Relaxed structures: Ta2W2SSe7

One point defect at a time was put into Ta2W2SSe7: Ta vacancy (site 1 of 2); Ta vacancy (site 2 of 2); W vacancy (next to 6 Se). The perfect cell has 48 atoms. Its lattice was held, and the atoms relaxed.

Ta2W2SSe7 (P3m1), relaxed in r2SCAN+D3(BJ):
{"group": "P3m1", "cell": {"a": 3.356, "c": 25.79}, "sites": [["S", "1c", "2/3", "1/3", 0.0634], ["Se", "1b", "1/3", "2/3", 0.3082], ["Se", "1b", "1/3", "2/3", 0.4392], ["Se", "1b", "1/3", "2/3", 0.8121], ["Se", "1b", "1/3", "2/3", 0.9431], ["Se", "1c", "2/3", "1/3", 0.1852], ["Se", "1c", "2/3", "1/3", 0.5618], ["Se", "1c", "2/3", "1/3", 0.6892], ["Ta", "1c", "2/3", "1/3", 0.3738], ["Ta", "1c", "2/3", "1/3", 0.8776], ["W", "1b", "1/3", "2/3", 0.1209], ["W", "1b", "1/3", "2/3", 0.6255]]}

Ta2W2SSe7 (P3m1), relaxed in rVV10:
{"group": "P3m1", "cell": {"a": 3.407, "c": 26.014}, "sites": [["S", "1c", "2/3", "1/3", 0.9371], ["Se", "1a", 0, 0, 0.0561], ["Se", "1a", 0, 0, 0.1885], ["Se", "1a", 0, 0, 0.5603], ["Se", "1a", 0, 0, 0.6927], ["Se", "1c", "2/3", "1/3", 0.3099], ["Se", "1c", "2/3", "1/3", 0.4388], ["Se", "1c", "2/3", "1/3", 0.8143], ["Ta", "1c", "2/3", "1/3", 0.1223], ["Ta", "1c", "2/3", "1/3", 0.6264], ["W", "1a", 0, 0, 0.3744], ["W", "1a", 0, 0, 0.8793]]}

A neutral Ta vacancy (site 1 of 2) in Ta2W2SSe7 (P3m1), 48-atom cell, relaxed in r2SCAN+D3(BJ):
{"group": "P3m1", "cell": {"a": 6.711, "c": 25.79}, "sites": [["S", "1a", 0, 0, 0.9361], ["S", "3d", 0.5003, 0.0006, 0.9361], ["Se", "1a", 0, 0, 0.3113], ["Se", "1a", 0, 0, 0.4386], ["Se", "1a", 0, 0, 0.8145], ["Se", "1c", "2/3", "1/3", 0.0595], ["Se", "1c", "2/3", "1/3", 0.1852], ["Se", "1c", "2/3", "1/3", 0.5609], ["Se", "1c", "2/3", "1/3", 0.6918], ["Se", "3d", 0.0002, 0.5001, 0.4387], ["Se", "3d", 0.0002, 0.5001, 0.8144], ["Se", "3d", 0.1667, 0.3333, 0.6918], ["Se", "3d", "1/6", 0.3333, 0.5609], ["Se", "3d", 0.1685, 0.337, 0.1884], ["Se", "3d", 0.1689, 0.3377, 0.0562], ["Se", "3d", 0.5003, 0.0006, 0.3113], ["Ta", "1a", 0, 0, 0.6263], ["Ta", "3d", 0.0172, 0.5086, 0.1223], ["Ta", "3d", 0.5, 0, 0.6263], ["W", "1c", "2/3", "1/3", 0.3751], ["W", "1c", "2/3", "1/3", 0.8785], ["W", "3d", 0.1667, 0.3334, 0.8787], ["W", "3d", 0.1667, 0.3334, 0.3749]]}

A neutral Ta vacancy (site 1 of 2) in Ta2W2SSe7 (P3m1), 48-atom cell, relaxed in rVV10:
{"group": "P3m1", "cell": {"a": 6.813, "c": 26.014}, "sites": [["S", "1a", 0, 0, 0.9369], ["S", "3d", 0.5003, 0.0007, 0.9368], ["Se", "1a", 0, 0, 0.3103], ["Se", "1a", 0, 0, 0.4391], ["Se", "1a", 0, 0, 0.8141], ["Se", "1c", "2/3", "1/3", 0.0587], ["Se", "1c", "2/3", "1/3", 0.1856], ["Se", "1c", "2/3", "1/3", 0.5603], ["Se", "1c", "2/3", "1/3", 0.6927], ["Se", "3d", 0.0002, 0.5001, 0.4392], ["Se", "3d", 0.0002, 0.5001, 0.8141], ["Se", "3d", 0.1667, 0.3333, 0.6927], ["Se", "3d", 0.1667, 0.3333, 0.5603], ["Se", "3d", 0.1679, 0.3359, 0.1887], ["Se", "3d", 0.1682, 0.3364, 0.0555], ["Se", "3d", 0.5003, 0.0006, 0.3103], ["Ta", "1a", 0, 0, 0.6264], ["Ta", "3d", 0.0168, 0.5084, 0.1221], ["Ta", "3d", 0.5, 0, 0.6264], ["W", "1c", "2/3", "1/3", 0.3749], ["W", "1c", "2/3", "1/3", 0.8789], ["W", "3d", 0.1667, 0.3334, 0.8792], ["W", "3d", 0.1667, 0.3335, 0.3747]]}

A neutral Ta vacancy (site 2 of 2) in Ta2W2SSe7 (P3m1), 48-atom cell, relaxed in r2SCAN+D3(BJ):
{"group": "P3m1", "cell": {"a": 6.711, "c": 25.79}, "sites": [["S", "1a", 0, 0, 0.9372], ["S", "3d", 0.0002, 0.5001, 0.9373], ["Se", "1a", 0, 0, 0.3101], ["Se", "1a", 0, 0, 0.4373], ["Se", "1a", 0, 0, 0.8156], ["Se", "1c", "2/3", "1/3", 0.057], ["Se", "1c", "2/3", "1/3", 0.188], ["Se", "1c", "2/3", "1/3", 0.5634], ["Se", "1c", "2/3", "1/3", 0.689], ["Se", "3d", 0.0002, 0.5001, 0.31], ["Se", "3d", 0.1667, 0.3333, 0.057], ["Se", "3d", 0.1667, 0.3333, 0.188], ["Se", "3d", 0.1683, 0.3366, 0.5602], ["Se", "3d", 0.1686, 0.3371, 0.6924], ["Se", "3d", 0.5002, 0.0005, 0.8156], ["Se", "3d", 0.5003, 0.0006, 0.4373], ["Ta", "1a", 0, 0, 0.1225], ["Ta", "3d", 0, 0.5, 0.1225], ["Ta", "3d", 0.018, 0.509, 0.6262], ["W", "1c", "2/3", "1/3", 0.3735], ["W", "1c", "2/3", "1/3", 0.88], ["W", "3d", 0.1667, 0.3334, 0.8798], ["W", "3d", 0.1667, 0.3334, 0.3737]]}

A neutral Ta vacancy (site 2 of 2) in Ta2W2SSe7 (P3m1), 48-atom cell, relaxed in rVV10:
{"group": "P3m1", "cell": {"a": 6.813, "c": 26.014}, "sites": [["S", "1a", 0, 0, 0.9376], ["S", "3d", 0.0002, 0.5001, 0.9377], ["Se", "1a", 0, 0, 0.3095], ["Se", "1a", 0, 0, 0.4383], ["Se", "1a", 0, 0, 0.8148], ["Se", "1c", "2/3", "1/3", 0.0561], ["Se", "1c", "2/3", "1/3", 0.1885], ["Se", "1c", "2/3", "1/3", 0.563], ["Se", "1c", "2/3", "1/3", 0.6898], ["Se", "3d", 0.0002, 0.5001, 0.3094], ["Se", "3d", 0.1667, 0.3333, 0.0561], ["Se", "3d", 0.1667, 0.3333, 0.1885], ["Se", "3d", 0.1677, 0.3354, 0.5598], ["Se", "3d", 0.168, 0.336, 0.6931], ["Se", "3d", 0.5003, 0.0006, 0.8149], ["Se", "3d", 0.5003, 0.0006, 0.4383], ["Ta", "1a", 0, 0, 0.1222], ["Ta", "3d", 0, 0.5, 0.1222], ["Ta", "3d", 0.0175, 0.5088, 0.6263], ["W", "1c", "2/3", "1/3", 0.3737], ["W", "1c", "2/3", "1/3", 0.88], ["W", "3d", 0.1667, 0.3334, 0.8798], ["W", "3d", 0.1667, 0.3335, 0.3739]]}

A neutral W vacancy (next to 6 Se) in Ta2W2SSe7 (P3m1), 48-atom cell, relaxed in r2SCAN+D3(BJ):
{"group": "P3m1", "cell": {"a": 6.711, "c": 25.79}, "sites": [["S", "1c", "2/3", "1/3", 0.9365], ["S", "3d", 0.1667, 0.3334, 0.9366], ["Se", "1b", "1/3", "2/3", 0.0604], ["Se", "1b", "1/3", "2/3", 0.1868], ["Se", "1b", "1/3", "2/3", 0.562], ["Se", "1b", "1/3", "2/3", 0.6885], ["Se", "1c", "2/3", "1/3", 0.3131], ["Se", "1c", "2/3", "1/3", 0.4357], ["Se", "1c", "2/3", "1/3", 0.8148], ["Se", "3d", 0.1641, 0.3281, 0.4384], ["Se", "3d", 0.1643, 0.3286, 0.3105], ["Se", "3d", 0.1667, 0.3335, 0.8147], ["Se", "3d", 0.3352, 0.1676, 0.6915], ["Se", "3d", 0.3355, 0.1677, 0.0573], ["Se", "3d", 0.3359, 0.168, 0.5591], ["Se", "3d", 0.336, 0.168, 0.1898], ["Ta", "1c", "2/3", "1/3", 0.1233], ["Ta", "1c", "2/3", "1/3", 0.6254], ["Ta", "3d", 0.1602, 0.3203, 0.1236], ["Ta", "3d", 0.1605, 0.3211, 0.6252], ["W", "1b", "1/3", "2/3", 0.879], ["W", "3d", 0.3162, 0.1581, 0.3744], ["W", "3d", 0.3332, 0.1666, 0.879]]}

A neutral W vacancy (next to 6 Se) in Ta2W2SSe7 (P3m1), 48-atom cell, relaxed in rVV10:
{"group": "P3m1", "cell": {"a": 6.813, "c": 26.014}, "sites": [["S", "1b", "1/3", "2/3", 0.9371], ["S", "3d", 0.3333, 0.1667, 0.9371], ["Se", "1a", 0, 0, 0.058], ["Se", "1a", 0, 0, 0.1886], ["Se", "1a", 0, 0, 0.5602], ["Se", "1a", 0, 0, 0.6906], ["Se", "1b", "1/3", "2/3", 0.3122], ["Se", "1b", "1/3", "2/3", 0.4366], ["Se", "1b", "1/3", "2/3", 0.8143], ["Se", "3d", 0.0006, 0.5003, 0.0567], ["Se", "3d", 0.0006, 0.5003, 0.692], ["Se", "3d", 0.0013, 0.5007, 0.1899], ["Se", "3d", 0.0014, 0.5007, 0.5588], ["Se", "3d", 0.3333, 0.1666, 0.8142], ["Se", "3d", 0.3365, 0.1683, 0.31], ["Se", "3d", 0.3371, 0.1686, 0.4389], ["Ta", "1b", "1/3", "2/3", 0.1231], ["Ta", "1b", "1/3", "2/3", 0.6255], ["Ta", "3d", 0.3382, 0.1691, 0.1234], ["Ta", "3d", 0.3386, 0.1693, 0.6253], ["W", "1a", 0, 0, 0.8793], ["W", "3d", 0.5, 0.0001, 0.8793], ["W", "3d", 0.5075, 0.0151, 0.3744]]}
